Relaxed structures: NbC

Films of NbC with (001) faces were cut to different thicknesses. Each has the bulk's composition, and bare surfaces. The in-plane lattice was held at the bulk's, and all atoms relaxed.

The (001) surface of NbC (Fm-3m), 4.4 Å film, relaxed in PBEsol (GPAW):
4
Lattice="3.1416 0 0 0 3.1416 0 0 0 15.2237" pbc="T T F"
C 0 0 6.496
Nb 1.571 1.571 6.606
Nb 0 0 8.618
C 1.571 1.571 8.728

The (001) surface of NbC (Fm-3m), 6.7 Å film, relaxed in PBEsol (GPAW):
6
Lattice="3.1416 0 0 0 3.1416 0 0 0 17.4474" pbc="T T F"
C 0 0 6.433
Nb 1.571 1.571 6.651
Nb 0 0 8.724
C 1.571 1.571 8.724
Nb 1.571 1.571 10.797
C 0 0 11.015

The (001) surface of NbC (Fm-3m), 8.9 Å film, relaxed in PBEsol (GPAW):
8
Lattice="3.1416 0 0 0 3.1416 0 0 0 19.6712" pbc="T T F"
C 0 0 6.467
Nb 1.571 1.571 6.636
C 1.571 1.571 8.671
Nb 0 0 8.786
Nb 1.571 1.571 10.886
C 0 0 11
Nb 0 0 13.035
C 1.571 1.571 13.204

The (001) surface of NbC (Fm-3m), 11.1 Å film, relaxed in PBEsol (GPAW):
10
Lattice="3.1416 0 0 0 3.1416 0 0 0 21.8949" pbc="T T F"
C 0 0 6.446
Nb 1.571 1.571 6.627
Nb 0 0 8.731
C 1.571 1.571 8.714
C 0 0 10.947
Nb 1.571 1.571 10.947
Nb 0 0 13.164
C 1.571 1.571 13.181
Nb 1.571 1.571 15.267
C 0 0 15.449
